Relaxed structures: MgRh2BiO6

One point defect at a time was put into MgRh2BiO6: O vacancy (3-fold site); Rh vacancy (site 1 of 2); Rh-on-Bi antisite. The perfect cell has 40 atoms. Its lattice was held, and the atoms relaxed.

A neutral O vacancy (3-fold site) in MgRh2BiO6 (R3), 40-atom cell, relaxed in r2SCAN:
39
Lattice="-5.3998 3.1176 -4.5231 -5.3998 -3.1176 4.5231 0 6.2352 4.5231" pbc="T T T"
Mg -8.092 1.581 -2.121
Mg -2.666 1.589 -2.091
Mg -5.361 6.209 -2.101
Rh -5.367 3.109 -1.565
O -6.575 1.793 -0.607
O -3.623 2.783 -0.6
O -5.873 4.749 -0.505
Bi -2.774 4.725 0.151
Rh -8.108 1.565 0.725
Rh -2.697 1.551 0.744
Rh -5.359 6.251 0.795
O -7.407 3.257 1.643
O -7.007 0.094 1.66
O -1.596 0.104 1.698
O -9.905 1.332 1.662
O -4.532 1.335 1.67
O -7.195 6.052 1.688
O -4.659 7.915 1.692
O -1.928 3.124 1.798
Mg -5.585 2.926 2.462
Rh -5.412 -0.013 2.948
Rh -8.117 4.709 2.919
Rh -2.684 4.68 2.948
O -3.989 3.386 3.753
O -6.567 -1.337 3.946
O -3.644 -0.339 3.906
O -9.268 3.376 3.878
O -6.392 4.306 3.875
O -0.977 4.276 3.92
O -8.675 6.394 3.888
O -3.259 6.378 3.896
O -6.074 1.638 3.966
Bi -2.668 1.597 4.426
Bi -5.407 6.226 4.461
Rh -5.388 3.138 5.229
O -4.305 1.687 6.166
O -4.661 4.803 6.178
O -7.088 2.978 6.328
Bi -5.41 3.106 9.002

A neutral O vacancy (3-fold site) in MgRh2BiO6 (R3), 40-atom cell, relaxed in PBEsol:
39
Lattice="-5.4062 3.1213 -4.4525 -5.4062 -3.1213 4.4525 0 6.2425 4.4525" pbc="T T T"
Mg -8.104 1.583 -2.113
Mg -2.666 1.602 -2.084
Mg -5.376 6.216 -2.067
Rh -5.373 3.114 -1.523
O -6.595 1.804 -0.594
O -3.643 2.791 -0.561
O -5.855 4.741 -0.448
Bi -2.761 4.742 0.113
Rh -8.124 1.562 0.729
Rh -2.7 1.552 0.744
Rh -5.354 6.246 0.841
O -7.002 0.105 1.623
O -9.913 1.325 1.645
O -4.526 1.313 1.626
O -7.444 3.259 1.622
O -1.589 0.12 1.676
O -7.2 6.031 1.681
O -4.679 7.94 1.669
O -1.954 3.115 1.792
Mg -5.581 2.939 2.369
Rh -5.408 -0.011 2.899
Rh -8.134 4.709 2.9
Rh -2.704 4.694 2.897
O -4 3.405 3.682
O -3.651 -0.345 3.843
O -6.408 4.282 3.818
O -8.679 6.404 3.831
O -3.25 6.407 3.827
O -6.578 -1.314 3.888
O -6.033 1.637 3.896
O -9.305 3.401 3.851
O -1.011 4.249 3.881
Bi -2.662 1.606 4.327
Bi -5.412 6.224 4.315
Rh -5.382 3.141 5.148
O -4.301 1.704 6.079
O -4.679 4.811 6.067
O -7.063 2.979 6.256
Bi -5.437 3.093 8.813

A neutral Rh vacancy (site 1 of 2) in MgRh2BiO6 (R3), 40-atom cell, relaxed in r2SCAN:
{"group": "R3", "cell": {"a": 10.8, "c": 13.569}, "sites": [["Bi", "3a", 0, 0, 0.0062], ["Bi", "9b", 0.025, 0.5109, 0.995], ["Mg", "3a", 0, 0, 0.4781], ["Mg", "9b", 0.0017, 0.5016, 0.4909], ["O", "9b", 0.0216, 0.1897, 0.2052], ["O", "9b", 0.0254, 0.6819, 0.2106], ["O", "9b", 0.0272, 0.8468, 0.712], ["O", "9b", 0.0341, 0.3505, 0.7114], ["O", "9b", 0.1398, 0.6784, 0.7122], ["O", "9b", 0.1531, 0.0101, 0.8786], ["O", "9b", 0.1571, 0.4812, 0.21], ["O", "9b", 0.1608, 0.1297, 0.3795], ["Rh", "3a", 0, 0, 0.7817], ["Rh", "9b", 0.0037, 0.5039, 0.2799], ["Rh", "9b", 0.165, 0.3364, 0.1169]]}

A neutral Rh vacancy (site 1 of 2) in MgRh2BiO6 (R3), 40-atom cell, relaxed in PBEsol:
{"group": "R3", "cell": {"a": 10.812, "c": 13.357}, "sites": [["Bi", "3a", 0, 0, 0.0114], ["Bi", "9b", 0.0261, 0.5121, 0.9983], ["Mg", "3a", 0, 0, 0.4774], ["Mg", "9b", 0.0017, 0.5019, 0.4932], ["O", "9b", 0.023, 0.188, 0.2043], ["O", "9b", 0.0272, 0.6811, 0.2094], ["O", "9b", 0.0304, 0.8505, 0.7123], ["O", "9b", 0.0374, 0.3529, 0.7116], ["O", "9b", 0.1372, 0.6775, 0.712], ["O", "9b", 0.153, 0.012, 0.8794], ["O", "9b", 0.1545, 0.4806, 0.2086], ["O", "9b", 0.1626, 0.1245, 0.3765], ["Rh", "3a", 0, 0, 0.7815], ["Rh", "9b", 0.0033, 0.5037, 0.2791], ["Rh", "9b", 0.1637, 0.3361, 0.1161]]}

A neutral Rh-on-Bi antisite in MgRh2BiO6 (R3), 40-atom cell, relaxed in r2SCAN:
{"group": "R3", "cell": {"a": 10.8, "c": 13.569}, "sites": [["Bi", "9b", 0.0006, 0.5007, 0.0007], ["Mg", "3a", 0, 0, 0.4902], ["Mg", "9b", 0.1685, 0.8299, 0.8229], ["O", "9b", 0.0196, 0.6798, 0.2095], ["O", "9b", 0.0224, 0.1781, 0.2118], ["O", "9b", 0.0396, 0.3569, 0.7131], ["O", "9b", 0.0402, 0.8521, 0.7123], ["O", "9b", 0.1482, 0.005, 0.8786], ["O", "9b", 0.1536, 0.4749, 0.2095], ["O", "9b", 0.1558, 0.1279, 0.378], ["O", "9b", 0.1663, 0.6781, 0.7105], ["Rh", "3a", 0, 0, 0.2792], ["Rh", "3a", 0, 0, 0.7792], ["Rh", "3a", 0, 0, 0.9763], ["Rh", "9b", 0.0085, 0.5038, 0.7809], ["Rh", "9b", 0.17, 0.3404, 0.6137]]}

A neutral Rh-on-Bi antisite in MgRh2BiO6 (R3), 40-atom cell, relaxed in PBEsol:
{"group": "R3", "cell": {"a": 10.812, "c": 13.357}, "sites": [["Bi", "9b", 0.0017, 0.5017, 0.0046], ["Mg", "3a", 0, 0, 0.4922], ["Mg", "9b", 0.1685, 0.8294, 0.8248], ["O", "9b", 0.021, 0.6798, 0.2089], ["O", "9b", 0.0236, 0.1776, 0.2117], ["O", "9b", 0.0417, 0.3582, 0.7132], ["O", "9b", 0.0423, 0.8537, 0.712], ["O", "9b", 0.1488, 0.0069, 0.8781], ["O", "9b", 0.1523, 0.4733, 0.2097], ["O", "9b", 0.1562, 0.125, 0.3782], ["O", "9b", 0.1661, 0.6764, 0.7085], ["Rh", "3a", 0, 0, 0.2785], ["Rh", "3a", 0, 0, 0.7772], ["Rh", "3a", 0, 0, 0.9749], ["Rh", "9b", 0.0092, 0.5037, 0.7801], ["Rh", "9b", 0.1694, 0.3399, 0.6124]]}
